Crystal record: ZnBe4SSe4 (I-4m2)

This crystal was derived from CdHg4SSe4 (I-4m2; itself made from CdHg4Se5 by substitution) by replacing Hg by Mg, then replacing Mg by Be, then replacing Cd by Zn.

How was it computed?
The DFT code relaxed the cell in HSE06, with the DFT code's soft PAW datasets, plane waves to 420 eV, Gaussian smearing of 0.02 eV, and energies, forces and stresses corrected to twice the k-points along each axis by r2SCAN's change. That geometry also served for r2SCAN+SOC. A copy was also relaxed with r2SCAN.

Computing times, on virtual CPUs of a shared Intel Xeon server
Method | k-points | One run
HSE06 | 4×4×4 | 5.4 min on 2 CPUs
r2SCAN | 7×7×7 | 2.2 min on 2 CPUs
r2SCAN+SOC | 7×7×7 | 5.7 min on 2 CPUs
DD-r2SCANH | 4×4×4 | 4.1 min on 2 CPUs
One run is the wall time to compute the 10-atom cell from scratch, at fixed geometry with those k-points, plus any analysis of its bands, orbitals and charges, which differs between methods. One run of DD-r2SCANH leaves out the run for its permittivity. Semilocal runs correct the energies, forces and stresses of HSE06 for a coarse k-mesh, and a single run's time leaves them out.

The formation energy's elemental references include the S8 molecule. The HSE06 k-mesh is coarse, which can put its gap about 0.05 eV off.

Where are the atoms?
The crystal is tetragonal (I-4m2). Its primitive cell in extended XYZ format, in Å:
10
Lattice="0 -3.6633 0 -3.6633 0 0 1.8316 -1.8316 -13.1046" pbc="T T T"
S 0 -1.832 -6.552
Se -1.832 -3.663 -8.982
Se 0 -1.832 -11.527
Se 0 -1.832 -1.578
Se -1.832 -3.663 -4.122
Zn -1.832 -1.832 0
Be 0 -3.663 -2.841
Be -1.832 -1.832 -5.406
Be 0 -3.663 -7.698
Be -1.832 -1.832 -10.264

Zn has 4 Se at 2.42 Å.

What does the calculation predict?
Property | HSE06 | r2SCAN | r2SCAN+SOC
Band gap (eV) | 3.33 | 2.92 | 2.79
Formation energy (eV/atom) | −0.942 | −0.949 | n/a
Volume per atom (Å³) | 17.59 | 17.65 | n/a
Harmonic-mean electron mass (m_e) | n/a | 0.417 | n/a
Harmonic-mean hole mass (m_e) | n/a | 0.45 | n/a

What is known of its stability?
At 0 K, HSE06 finds no imaginary vibration at the zone centre.